Computed properties of MgBi2TiO6 (R-3)

MgBi2TiO6 was built from MgLa2TiO6 (R-3) by replacing La by Bi.

The geometry is from PBEsol (VASP, 520 eV cutoff) under symmetry constraints. Single-point runs followed with the hybrid HSEsol (VASP) and r2SCAN (GPAW). Values from the machine-learned potential MACE-MPA-0 follow a separate relaxation.

Computing times, on virtual CPUs of a shared server
Method | k-points | One run
PBEsol (VASP) | 6×6×6 | not given
r2SCAN (GPAW) | 6×6×6 | 2.8 min on 8 CPUs
HSEsol (VASP) | 3×3×3 | not given
MACE-MPA-0 | n/a | under 1 s on 1 CPU
One run is the wall time to compute the 10-atom cell from scratch, at fixed geometry with those k-points, plus any analysis of its bands, orbitals and charges, which differs between methods.

The HSEsol k-mesh misses a band edge, which was reached by a step of 0.74 eV along the PBEsol bands. Spin-orbit coupling is left out of the properties listed below, though the crystal holds Bi.

The crystal is trigonal (R-3). Its primitive cell in extended XYZ format, in Å:
10
Lattice="2.818 1.627 4.4425 -2.818 1.627 4.4425 0 -3.2539 4.4425" pbc="T T T"
O 1.296 1.279 5.632
O -1.756 0.483 5.632
O 0.459 -1.762 5.632
O -1.296 -1.279 7.695
O -0.459 1.762 7.695
O 1.756 -0.483 7.695
Mg 0 0 6.664
Ti 0 0 0
Bi 0 0 10.281
Bi 0 0 3.046

Mg has 6 O at 2.09 Å; Ti has 6 O at 1.96 Å; Bi has 6 O at 2.37 to 2.43 Å.

Property | Method and value
Band gap (eV) | PBEsol gives 2.47, HSEsol gives 3.74, r2SCAN gives 2.91
Formation energy (eV/atom) | PBEsol gives −2.158, MACE-MPA-0 gives −2.210
Volume per atom (Å³) | PBEsol gives 12.22, MACE-MPA-0 gives 12.80
Bulk modulus (GPa) | MACE-MPA-0 gives 99
Highest TO phonon at Γ (cm⁻¹) | PBEsol gives 686, MACE-MPA-0 gives 658

In PBEsol the valence edge is mainly O p.

At 0 K, PBEsol finds no imaginary vibration at the zone centre, though local-orbital revPBE in the program SIESTA finds it unstable, with imaginary vibration at the zone centre (down to 49i cm⁻¹).